Monoclinic HfZr2Pt4As4 from first principles

This crystal was built from HfZr2Pd4As4 (Pm) by replacing Pd by Pt.

We optimised the atoms and lattice with plane-wave r2SCAN in VASP, keeping the symmetry. We then ran TPSS (VASP) on the result. For comparison we relaxed it with PBEsol (VASP) and the machine-learned potential SevenNet-l3i5.

Computing times, on virtual CPUs of a shared Intel Xeon server
Method | k-points | One run
r2SCAN (VASP) | 5×8×4 | 5.1 min on 8 CPUs
PBEsol (VASP) | 5×8×4 | 3 min on 2 CPUs
TPSS (VASP) | 5×8×4 | 7.6 min on 2 CPUs
v2-sregTM (VASP) | 5×8×4 | 3.7 min on 2 CPUs
HSE06 (VASP) | 3×4×2 | 6.5 min on 16 CPUs
SevenNet-l3i5 | n/a | under 1 s on 1 CPU
One run is the wall time to compute the 11-atom cell from scratch, at fixed geometry with those k-points, plus any analysis of its bands, orbitals and charges, which differs between methods.

Optical values are for the mean permittivity over polarisations, from direct transitions, broadened by 0.1 eV or more, and lack excitons, local fields and phonons. They have a k-mesh of their own (8×12×6), which can leave them a few per cent off. In tests on known crystals, the index and extinction at 193 nm were typically 0.1 off, and at times 0.6.

The crystal is monoclinic (Pm). Its primitive cell in extended XYZ format, in Å:
11
Lattice="-0.0364 0 -6.6414 0 3.9501 0 7.632 0 0.0188" pbc="T T T"
As 3.14 0 -4.613
As 5.199 0 -1.424
As 7.173 1.975 -4.628
As 1.456 1.975 -1.65
Zr 4.739 1.975 -6.148
Zr 3.773 1.975 -2.879
Pt 5.679 0 -4.201
Pt 2.787 0 -0.683
Pt 1.852 1.975 -5.541
Pt 6.699 1.975 -1.954
Hf 7.589 0 -6.591

Property | r2SCAN | PBEsol | SevenNet-l3i5 | TPSS
Formation energy (eV/atom) | −0.909 | −0.855 | −0.852 | n/a
Volume per atom (Å³) | 18.20 | 17.78 | 18.55 | n/a
Reflectance at 589 nm (%) | 48.7 | 51.3 | n/a | 50.8
Refractive index at 589 nm | 4.03 | 3.98 | n/a | 4.09
Extinction coefficient at 193 nm | 1.98 | 2.16 | n/a | 2.17
Bulk modulus (GPa) | n/a | n/a | 115 | n/a

It has no band gap in r2SCAN.

At 0 K, SevenNet-l3i5 finds no imaginary vibration in a supercell of 44 atoms.